Rb2Na4Ni2O5 (P42/mnm)

The starting structure is that of Rb2K4Co2O5 (P42/mnm), with Co replaced by Ni, and K replaced by Na.

VASP relaxed the atoms and the lattice in PBE+U, with PBE PAW potentials (O, Na_pv, Ni_pv, Rb_sv), a 520 eV cutoff, Gaussian smearing of 0.05 eV, U = 6.2 eV on Ni d and 4×4×2 k-points along the computed cell's own vectors. r2SCAN was run once at that geometry, with no U, from the same starting spins. The spins are collinear and spin–orbit coupling is left out, so no moment has an orbital part. An atom's moment is the part within a sphere round it, so the atoms' moments needn't add up to the cell's. In a test, such moments on V to Ni lay typically 0.2 to 0.4 μB from measured ordered moments. In a test, a search of spin orders like the one below ended with antiparallel spins for three in four known antiferromagnets, and with parallel ones for seven in eight ferromagnets.

Computing times, on virtual CPUs of a shared Intel Xeon server
Method | k-points | Work | Runs | Total CPU time
PBE+U (VASP) | 4×4×2 | 1 cell of 26 atoms, relaxed | 8 | 6.6 h
r2SCAN (VASP) | 4×4×2 | 1 cell of 26 atoms, fixed geometry | 1 | 92 min
A total includes any relaxation, mostly from another method's geometry, and further runs for band edges, spin states, other properties or references, whose cells and meshes can differ.

The PBE+U formation energy is against the pure elements, each relaxed by the same method but with no U on Ni. It includes the fitted corrections of Wang et al. (2021) that the Materials Project uses: −0.687 eV for each O and −2.541 eV for each Ni. In a test on known compounds, such values lay typically 0.05 eV per atom from measured enthalpies, and over 0.18 in one case of ten. It doesn't show whether the crystal is stable against other compounds.

The crystal is tetragonal (P42/mnm). Its 26-atom cell in fractional coordinates:
a, b, c = 6.468, 6.468, 10.382 Å; α, β, γ = 90°, 90°, 90°
O 0 0 0.5
O 0.5 0.5 0
O 0.285 0.285 0.3388
O 0.715 0.715 0.3388
O 0.285 0.285 0.6612
O 0.785 0.215 0.8388
O 0.215 0.785 0.8388
O 0.215 0.785 0.1612
O 0.715 0.715 0.6612
O 0.785 0.215 0.1612
Na 0 0.5 0.25
Na 0 0.5 0.75
Na 0.5 0.5 0.776
Na 0 0 0.276
Na 0 0 0.724
Na 0.5 0.5 0.224
Na 0.5 0 0.25
Na 0.5 0 0.75
Ni 0.7029 0.2971 0
Ni 0.2029 0.2029 0.5
Ni 0.7971 0.7971 0.5
Ni 0.2971 0.7029 0
Rb 0.8087 0.8087 0
Rb 0.6913 0.3087 0.5
Rb 0.3087 0.6913 0.5
Rb 0.1913 0.1913 0

Spin moments in μB, in the same order of atoms:
PBE+U: 0.00 0.00 0.11 −0.11 0.11 0.11 −0.11 −0.11 −0.11 0.11 0.00 0.00 0.00 0.00 0.00 0.00 0.00 0.00 1.58 1.58 −1.58 −1.58 0.00 0.00 0.00 0.00
r2SCAN: 0.00 0.00 0.17 −0.17 0.17 0.17 −0.17 −0.17 −0.17 0.17 0.00 0.00 0.00 0.00 0.00 0.00 0.00 0.00 1.35 1.35 −1.35 −1.35 0.00 0.00 0.00 0.00

Property | Method and value
Net spin moment of the 26-atom cell | PBE+U gives 0.00 μB, r2SCAN gives 0.00 μB
Formation energy | PBE+U gives −1.324 eV/atom
Volume | PBE+U gives 16.70 Å³ per atom

In PBE+U the state given has antiparallel spins that cancel, and a gap at the computed k-points. Its spins started with sizes of 3 μB on Ni. The crystal was first relaxed from a start with parallel spins, and two other patterns of signs were then tried at that geometry. The lower lay 67 meV per atom of Ni below the first state, so it was relaxed in its turn and is the one given. The first had parallel spins, with a net moment of 8.00 μB for this cell. An order that wasn't tried may lie lower. The relaxation kept the symmetry of the atoms and their starting spins. Any distortions of under 0.02 Å were then averaged out.